Ag2CdSiSeTe3 (Aem2)

This crystal was built from Ag2CdSiSeTe3 (Cm) by rearranging the Se and Te atoms into a pattern of space group Cm.

How was it computed?
We optimised the atoms and lattice with plane-wave HSE06 in VASP, keeping the symmetry. For comparison we relaxed it with r2SCAN (VASP) and the machine-learned potential PET-OMAD-S.

Computing times, on virtual CPUs of a shared Intel Xeon server
Method | k-points | One run
HSE06 (VASP) | 2×2×2 | not given
r2SCAN (VASP) | 4×4×3 | not given
rSCAN (VASP) | 4×4×3 | not given
TASK (GPAW) | 4×4×3 | 14 min on 8 CPUs
PBE0-1/3 (VASP) | 2×2×2 | not given
PET-OMAD-S | n/a | under 1 s on 1 CPU
One run is the wall time to compute the 16-atom cell from scratch, at fixed geometry with those k-points, plus any analysis of its bands, orbitals and charges, which differs between methods. Semilocal runs correct the energies, forces and stresses of HSE06 (VASP) for a coarse k-mesh, and a single run's time leaves them out.

Spin-orbit coupling is left out of the properties listed below, though the crystal holds Te. The HSE06 k-mesh is coarse, which can put its gap about 0.05 eV off.

What does the calculation predict?
Band gap (eV): HSE06 gives 1.01, r2SCAN gives 0.52
Formation energy (eV/atom): HSE06 gives −0.319, r2SCAN gives −0.266, PET-OMAD-S gives −0.150
Volume per atom (Å³): HSE06 gives 30.17, r2SCAN gives 30.01, PET-OMAD-S gives 29.19
Bulk modulus (GPa): PET-OMAD-S gives 47

In HSE06 the gap is direct in this ordered cell; the valence edge is mainly Te p. PBE0-1/3 typically makes a semiconductor's gap 1.1 eV too wide. The hybrid PBE0-1/3 in the program VASP disagrees on the band gap, giving 2.19 eV. Local-orbital LDA in the program SIESTA disagrees on the band gap, giving 0.04 eV.

What is known of its stability?
At 0 K, PET-OMAD-S finds no imaginary vibration at the zone centre.

Where are the atoms?
The crystal is orthorhombic, Aem2 (No. 39), with a = 8.702 Å, b = 8.821 Å, c = 12.576 Å. Its sites are Si 4c (0.239, 1/4, 0.5102); Se 4c (0.028, 1/4, 0.6206); Te 4c (0.526, 1/4, 0.1290), 8d (0.240, 0.024, 0.3872); Ag 4b (1/2, 0, 0.2622), 4a (0, 0, 0.2389); Cd 4c (0.244, 1/4, 0.0080).